Relaxed structures: RuCu4Al10

In RuCu4Al10, one Al atom in 20 (site 1 of 3) was replaced by Ge, Cd or Sn. All runs used one cell of 30 atoms, in which the atoms and the lattice relaxed.

RuCu4Al10 (started in I4/mmm), relaxed in HSE06:
{"group": "Fmmm", "cell": {"a": 5.748, "b": 5.75, "c": 29.31}, "sites": [["Al", "8f", 0.25, 0.25, 0.25], ["Al", "16j", 0.25, 0.25, 0.0496], ["Al", "16j", 0.25, 0.25, 0.1508], ["Cu", "8i", 0, 0, 0.1022], ["Cu", "8i", 0, 0, 0.2992], ["Ru", "4b", 0, 0, 0.5]]}

RuCu4Al10 (started in I4/mmm), relaxed in HISS:
{"group": "Fmmm", "cell": {"a": 5.731, "b": 5.734, "c": 29.264}, "sites": [["Al", "8f", 0.25, 0.25, 0.25], ["Al", "16j", 0.25, 0.25, 0.0496], ["Al", "16j", 0.25, 0.25, 0.1509], ["Cu", "8i", 0, 0, 0.1023], ["Cu", "8i", 0, 0, 0.2992], ["Ru", "4b", 0, 0, 0.5]]}

Ge substituting for Al (site 1 of 3) in RuCu4Al10 (I4/mmm), 1 in 20, relaxed in r2SCAN:
{"group": "C222", "cell": {"a": 5.731, "b": 29.207, "c": 5.719}, "sites": [["Al", "2b", 0, 0.5, 0], ["Al", "2c", 0, 0.5, 0.5], ["Al", "2d", 0, 0, 0.5], ["Al", "4g", 0, 0.0993, 0], ["Al", "4g", 0, 0.2014, 0], ["Al", "4g", 0, 0.2989, 0], ["Al", "4g", 0, 0.401, 0], ["Al", "4h", 0, 0.0987, 0.5], ["Al", "4h", 0, 0.1965, 0.5], ["Al", "4h", 0, 0.3033, 0.5], ["Al", "4h", 0, 0.4017, 0.5], ["Cu", "8l", 0.2496, 0.353, 0.753], ["Cu", "8l", 0.2496, 0.0489, 0.2496], ["Ge", "2a", 0, 0, 0], ["Ru", "4k", 0.25, 0.25, 0.2674]]}

Ge substituting for Al (site 1 of 3) in RuCu4Al10 (I4/mmm), 1 in 20, relaxed in PBEsol:
{"group": "C222", "cell": {"a": 5.727, "b": 29.067, "c": 5.726}, "sites": [["Al", "2b", 0, 0.5, 0], ["Al", "2c", 0, 0.5, 0.5], ["Al", "2d", 0, 0, 0.5], ["Al", "4g", 0, 0.0994, 0], ["Al", "4g", 0, 0.2006, 0], ["Al", "4g", 0, 0.2996, 0], ["Al", "4g", 0, 0.4009, 0], ["Al", "4h", 0, 0.099, 0.5], ["Al", "4h", 0, 0.198, 0.5], ["Al", "4h", 0, 0.3018, 0.5], ["Al", "4h", 0, 0.4014, 0.5], ["Cu", "8l", 0.2496, 0.049, 0.2496], ["Cu", "8l", 0.2496, 0.3527, 0.7515], ["Ge", "2a", 0, 0, 0], ["Ru", "4k", 0.25, 0.25, 0.2586]]}

Ge substituting for Al (site 1 of 3) in RuCu4Al10 (I4/mmm), 1 in 20, relaxed in HSE06:
{"group": "C222", "cell": {"a": 5.737, "b": 29.434, "c": 5.721}, "sites": [["Al", "2b", 0, 0.5, 0], ["Al", "2c", 0, 0.5, 0.5], ["Al", "2d", 0, 0, 0.5], ["Al", "4g", 0, 0.0993, 0], ["Al", "4g", 0, 0.2031, 0], ["Al", "4g", 0, 0.2973, 0], ["Al", "4g", 0, 0.4009, 0], ["Al", "4h", 0, 0.099, 0.5], ["Al", "4h", 0, 0.1962, 0.5], ["Al", "4h", 0, 0.3035, 0.5], ["Al", "4h", 0, 0.4015, 0.5], ["Cu", "8l", 0.2496, 0.3529, 0.755], ["Cu", "8l", 0.2498, 0.0489, 0.2499], ["Ge", "2a", 0, 0, 0], ["Ru", "4k", 0.25, 0.25, 0.2744]]}

Ge substituting for Al (site 1 of 3) in RuCu4Al10 (I4/mmm), 1 in 20, relaxed in HISS:
{"group": "C222", "cell": {"a": 5.711, "b": 29.52, "c": 5.674}, "sites": [["Al", "2b", 0, 0.5, 0], ["Al", "2c", 0, 0.5, 0.5], ["Al", "2d", 0, 0, 0.5], ["Al", "4g", 0, 0.0988, 0], ["Al", "4g", 0, 0.204, 0], ["Al", "4g", 0, 0.2964, 0], ["Al", "4g", 0, 0.4014, 0], ["Al", "4h", 0, 0.0987, 0.5], ["Al", "4h", 0, 0.1948, 0.5], ["Al", "4h", 0, 0.305, 0.5], ["Al", "4h", 0, 0.402, 0.5], ["Cu", "8l", 0.2495, 0.0486, 0.2496], ["Cu", "8l", 0.2495, 0.3533, 0.7572], ["Ge", "2a", 0, 0, 0], ["Ru", "4k", 0.25, 0.25, 0.2848]]}

Cd substituting for Al (site 1 of 3) in RuCu4Al10 (I4/mmm), 1 in 20, relaxed in r2SCAN:
{"group": "C222", "cell": {"a": 5.768, "b": 29.158, "c": 5.77}, "sites": [["Al", "2b", 0, 0.5, 0], ["Al", "2c", 0, 0.5, 0.5], ["Al", "2d", 0, 0, 0.5], ["Al", "4g", 0, 0.0999, 0], ["Al", "4g", 0, 0.1987, 0], ["Al", "4g", 0, 0.3014, 0], ["Al", "4g", 0, 0.4005, 0], ["Al", "4h", 0, 0.0996, 0.5], ["Al", "4h", 0, 0.2008, 0.5], ["Al", "4h", 0, 0.2992, 0.5], ["Al", "4h", 0, 0.399, 0.5], ["Cd", "2a", 0, 0, 0], ["Cu", "8l", 0.2414, 0.4485, 0.2587], ["Cu", "8l", 0.2492, 0.1482, 0.7492], ["Ru", "4k", 0.25, 0.25, 0.2425]]}

Cd substituting for Al (site 1 of 3) in RuCu4Al10 (I4/mmm), 1 in 20, relaxed in PBEsol:
{"group": "C222", "cell": {"a": 5.759, "b": 29.085, "c": 5.76}, "sites": [["Al", "2b", 0, 0.5, 0], ["Al", "2c", 0, 0.5, 0.5], ["Al", "2d", 0, 0, 0.5], ["Al", "4g", 0, 0.0996, 0], ["Al", "4g", 0, 0.1995, 0], ["Al", "4g", 0, 0.3006, 0], ["Al", "4g", 0, 0.4004, 0], ["Al", "4h", 0, 0.0997, 0.5], ["Al", "4h", 0, 0.2001, 0.5], ["Al", "4h", 0, 0.2999, 0.5], ["Al", "4h", 0, 0.3991, 0.5], ["Cd", "2a", 0, 0, 0], ["Cu", "8l", 0.2415, 0.4486, 0.2585], ["Cu", "8l", 0.2491, 0.1482, 0.7504], ["Ru", "4k", 0.25, 0.25, 0.2477]]}

Cd substituting for Al (site 1 of 3) in RuCu4Al10 (I4/mmm), 1 in 20, relaxed in HSE06:
{"group": "C222", "cell": {"a": 5.783, "b": 29.336, "c": 5.784}, "sites": [["Al", "2b", 0, 0.5, 0], ["Al", "2c", 0, 0.5, 0.5], ["Al", "2d", 0, 0, 0.5], ["Al", "4g", 0, 0.1001, 0], ["Al", "4g", 0, 0.1995, 0], ["Al", "4g", 0, 0.3006, 0], ["Al", "4g", 0, 0.4002, 0], ["Al", "4h", 0, 0.0998, 0.5], ["Al", "4h", 0, 0.2019, 0.5], ["Al", "4h", 0, 0.2983, 0.5], ["Al", "4h", 0, 0.3987, 0.5], ["Cd", "2a", 0, 0, 0], ["Cu", "8l", 0.2412, 0.4485, 0.2589], ["Cu", "8l", 0.249, 0.1484, 0.749], ["Ru", "4k", 0.25, 0.25, 0.2416]]}

Cd substituting for Al (site 1 of 3) in RuCu4Al10 (I4/mmm), 1 in 20, relaxed in HISS:
{"group": "C222", "cell": {"a": 5.736, "b": 29.603, "c": 5.723}, "sites": [["Al", "2b", 0, 0.5, 0], ["Al", "2c", 0, 0.5, 0.5], ["Al", "2d", 0, 0, 0.5], ["Al", "4g", 0, 0.0996, 0], ["Al", "4g", 0, 0.1958, 0], ["Al", "4g", 0, 0.3043, 0], ["Al", "4g", 0, 0.4008, 0], ["Al", "4h", 0, 0.0992, 0.5], ["Al", "4h", 0, 0.2041, 0.5], ["Al", "4h", 0, 0.2963, 0.5], ["Al", "4h", 0, 0.3991, 0.5], ["Cd", "2a", 0, 0, 0], ["Cu", "8l", 0.2411, 0.4488, 0.2589], ["Cu", "8l", 0.2487, 0.1478, 0.7443], ["Ru", "4k", 0.25, 0.25, 0.2188]]}

Sn substituting for Al (site 1 of 3) in RuCu4Al10 (I4/mmm), 1 in 20, relaxed in r2SCAN:
{"group": "C222", "cell": {"a": 5.765, "b": 29.277, "c": 5.762}, "sites": [["Al", "2b", 0, 0.5, 0], ["Al", "2c", 0, 0.5, 0.5], ["Al", "2d", 0, 0, 0.5], ["Al", "4g", 0, 0.1018, 0], ["Al", "4g", 0, 0.2018, 0], ["Al", "4g", 0, 0.2987, 0], ["Al", "4g", 0, 0.3998, 0], ["Al", "4h", 0, 0.0998, 0.5], ["Al", "4h", 0, 0.1978, 0.5], ["Al", "4h", 0, 0.3021, 0.5], ["Al", "4h", 0, 0.3997, 0.5], ["Cu", "8l", 0.2434, 0.4491, 0.2565], ["Cu", "8l", 0.2497, 0.3517, 0.7521], ["Ru", "4k", 0.25, 0.25, 0.2631], ["Sn", "2a", 0, 0, 0]]}

Sn substituting for Al (site 1 of 3) in RuCu4Al10 (I4/mmm), 1 in 20, relaxed in PBEsol:
{"group": "C222", "cell": {"a": 5.759, "b": 29.182, "c": 5.759}, "sites": [["Al", "2b", 0, 0.5, 0], ["Al", "2c", 0, 0.5, 0.5], ["Al", "2d", 0, 0, 0.5], ["Al", "4g", 0, 0.1017, 0], ["Al", "4g", 0, 0.201, 0], ["Al", "4g", 0, 0.2995, 0], ["Al", "4g", 0, 0.3998, 0], ["Al", "4h", 0, 0.1001, 0.5], ["Al", "4h", 0, 0.199, 0.5], ["Al", "4h", 0, 0.3008, 0.5], ["Al", "4h", 0, 0.3994, 0.5], ["Cu", "8l", 0.2434, 0.449, 0.2566], ["Cu", "8l", 0.2498, 0.3516, 0.7509], ["Ru", "4k", 0.25, 0.25, 0.2558], ["Sn", "2a", 0, 0, 0]]}

Sn substituting for Al (site 1 of 3) in RuCu4Al10 (I4/mmm), 1 in 20, relaxed in HSE06:
{"group": "C222", "cell": {"a": 5.776, "b": 29.47, "c": 5.77}, "sites": [["Al", "2b", 0, 0.5, 0], ["Al", "2c", 0, 0.5, 0.5], ["Al", "2d", 0, 0, 0.5], ["Al", "4g", 0, 0.1019, 0], ["Al", "4g", 0, 0.2031, 0], ["Al", "4g", 0, 0.2976, 0], ["Al", "4g", 0, 0.3996, 0], ["Al", "4h", 0, 0.1002, 0.5], ["Al", "4h", 0, 0.1981, 0.5], ["Al", "4h", 0, 0.3017, 0.5], ["Al", "4h", 0, 0.3994, 0.5], ["Cu", "8l", 0.2433, 0.449, 0.2566], ["Cu", "8l", 0.2498, 0.3516, 0.7531], ["Ru", "4k", 0.25, 0.25, 0.2659], ["Sn", "2a", 0, 0, 0]]}

Sn substituting for Al (site 1 of 3) in RuCu4Al10 (I4/mmm), 1 in 20, relaxed in HISS:
{"group": "C222", "cell": {"a": 5.747, "b": 29.56, "c": 5.727}, "sites": [["Al", "2b", 0, 0.5, 0], ["Al", "2c", 0, 0.5, 0.5], ["Al", "2d", 0, 0, 0.5], ["Al", "4g", 0, 0.1016, 0], ["Al", "4g", 0, 0.2041, 0], ["Al", "4g", 0, 0.2966, 0], ["Al", "4g", 0, 0.3999, 0], ["Al", "4h", 0, 0.0998, 0.5], ["Al", "4h", 0, 0.1963, 0.5], ["Al", "4h", 0, 0.3035, 0.5], ["Al", "4h", 0, 0.3999, 0.5], ["Cu", "8l", 0.2437, 0.4493, 0.2562], ["Cu", "8l", 0.2496, 0.3521, 0.7553], ["Ru", "4k", 0.25, 0.25, 0.2777], ["Sn", "2a", 0, 0, 0]]}
